Relaxed structures: IrBiSe

In IrBiSe, a fraction x of the Se atoms was replaced by S. Every composition used one cell of 12 atoms with 4 of these sites, and the atoms and the lattice relaxed.

IrBiSe (P213), relaxed in vdW-DF3-opt1 (Quantum ESPRESSO):
{"group": "P2_13", "cell": {"a": 6.329}, "sites": [["Bi", "4a", 0.1307, 0.6307, 0.8693], ["Ir", "4a", 0.0156, 0.0156, 0.0156], ["Se", "4a", 0.121, 0.879, 0.379]]}

IrBiSe (P213), relaxed in r2SCAN+D3(BJ) (our DFT code):
{"group": "P2_13", "cell": {"a": 6.313}, "sites": [["Bi", "4a", 0.1299, 0.6299, 0.8701], ["Ir", "4a", 0.0137, 0.0137, 0.0137], ["Se", "4a", 0.1208, 0.8792, 0.3792]]}

Ir4Bi4Se3S (R3), relaxed in PBEsol (our DFT code):
{"group": "R3", "cell": {"a": 8.816, "c": 10.925}, "sites": [["Bi", "3a", 0, 0, 0.3729], ["Bi", "9b", 0.0893, 0.4128, 0.5433], ["Ir", "3a", 0, 0, 0.0171], ["Ir", "9b", 0.1595, 0.8084, 0.3269], ["S", "3a", 0, 0, 0.6189], ["Se", "9b", 0.0856, 0.672, 0.7936]]}

Ir4Bi4Se3S (R3), relaxed in r2SCAN (our DFT code):
{"group": "R3", "cell": {"a": 8.892, "c": 10.992}, "sites": [["Bi", "3a", 0, 0, 0.3737], ["Bi", "9b", 0.0882, 0.4136, 0.543], ["Ir", "3a", 0, 0, 0.0144], ["Ir", "9b", 0.1604, 0.8125, 0.328], ["S", "3a", 0, 0, 0.6184], ["Se", "9b", 0.0861, 0.6726, 0.7936]]}

Ir2Bi2SeS (P21), relaxed in PBEsol (our DFT code):
{"group": "P2_1", "cell": {"a": 6.218, "b": 6.217, "c": 6.22, "beta": 90.94}, "sites": [["Bi", "2a", 0.1288, 0.6292, 0.6236], ["Bi", "2a", 0.367, 0.3679, 0.1151], ["Ir", "2a", 0.0164, 0.022, 0.7762], ["Ir", "2a", 0.4743, 0.9802, 0.2647], ["S", "2a", 0.1177, 0.8812, 0.1312], ["Se", "2a", 0.3788, 0.1195, 0.6293]]}

Ir2Bi2SeS (P21), relaxed in r2SCAN (our DFT code):
{"group": "P2_1", "cell": {"a": 6.267, "b": 6.268, "c": 6.269, "beta": 90.75}, "sites": [["Bi", "2a", 0.1277, 0.6281, 0.6244], ["Bi", "2a", 0.3685, 0.3692, 0.1169], ["Ir", "2a", 0.014, 0.0183, 0.7719], ["Ir", "2a", 0.4785, 0.9833, 0.2626], ["S", "2a", 0.1176, 0.8818, 0.1318], ["Se", "2a", 0.3794, 0.1194, 0.6296]]}

Ir2Bi2SeS (P21), relaxed in LDA (VASP):
{"group": "P2_1", "cell": {"a": 6.194, "b": 6.193, "c": 6.197, "beta": 90.93}, "sites": [["Bi", "2a", 0.1286, 0.6291, 0.6237], ["Bi", "2a", 0.3672, 0.3681, 0.1154], ["Ir", "2a", 0.0163, 0.0217, 0.7758], ["Ir", "2a", 0.4747, 0.9804, 0.2647], ["S", "2a", 0.1176, 0.8813, 0.1314], ["Se", "2a", 0.3789, 0.1194, 0.6294]]}

Ir2Bi2SeS (P21), relaxed in vdW-DF3-opt1 (Quantum ESPRESSO):
{"group": "P2_1", "cell": {"a": 6.254, "b": 6.253, "c": 6.256, "beta": 90.89}, "sites": [["Bi", "2a", 0.1288, 0.6293, 0.6234], ["Bi", "2a", 0.3673, 0.3682, 0.1156], ["Ir", "2a", 0.0161, 0.0213, 0.7753], ["Ir", "2a", 0.4753, 0.9807, 0.2646], ["S", "2a", 0.1179, 0.8811, 0.1313], ["Se", "2a", 0.3789, 0.1195, 0.6293]]}

Ir2Bi2SeS (P21), relaxed in r2SCAN+D3(BJ) (our DFT code):
{"group": "P2_1", "cell": {"a": 6.236, "b": 6.236, "c": 6.238, "beta": 90.79}, "sites": [["Bi", "2a", 0.1278, 0.6282, 0.6243], ["Bi", "2a", 0.3684, 0.3691, 0.1167], ["Ir", "2a", 0.0144, 0.0189, 0.7725], ["Ir", "2a", 0.4779, 0.9828, 0.263], ["S", "2a", 0.1175, 0.8817, 0.1318], ["Se", "2a", 0.3793, 0.1193, 0.6296]]}

Ir4Bi4SeS3 (R3), relaxed in PBEsol (our DFT code):
{"group": "R3", "cell": {"a": 8.771, "c": 10.606}, "sites": [["Bi", "3a", 0, 0, 0.3654], ["Bi", "9b", 0.0849, 0.4129, 0.5439], ["Ir", "3a", 0, 0, 0.0242], ["Ir", "9b", 0.1461, 0.8026, 0.326], ["S", "9b", 0.0885, 0.6762, 0.7935], ["Se", "3a", 0, 0, 0.6202]]}

Ir4Bi4SeS3 (R3), relaxed in r2SCAN (our DFT code):
{"group": "R3", "cell": {"a": 8.837, "c": 10.711}, "sites": [["Bi", "3a", 0, 0, 0.3671], ["Bi", "9b", 0.0843, 0.4139, 0.5434], ["Ir", "3a", 0, 0, 0.0204], ["Ir", "9b", 0.1496, 0.8075, 0.3271], ["S", "9b", 0.0884, 0.6765, 0.7938], ["Se", "3a", 0, 0, 0.6199]]}

IrBiS (P213), relaxed in LDA (VASP):
{"group": "P2_13", "cell": {"a": 6.112}, "sites": [["Bi", "4a", 0.1302, 0.6302, 0.8698], ["Ir", "4a", 0.0253, 0.0253, 0.0253], ["S", "4a", 0.1176, 0.8824, 0.3824]]}

IrBiS (P213), relaxed in vdW-DF3-opt1 (Quantum ESPRESSO):
{"group": "P2_13", "cell": {"a": 6.175}, "sites": [["Bi", "4a", 0.1303, 0.6303, 0.8697], ["Ir", "4a", 0.0248, 0.0248, 0.0248], ["S", "4a", 0.1178, 0.8822, 0.3822]]}

IrBiS (P213), relaxed in r2SCAN+D3(BJ) (our DFT code):
{"group": "P2_13", "cell": {"a": 6.154}, "sites": [["Bi", "4a", 0.1291, 0.6291, 0.8709], ["Ir", "4a", 0.0223, 0.0223, 0.0223], ["S", "4a", 0.1174, 0.8826, 0.3826]]}
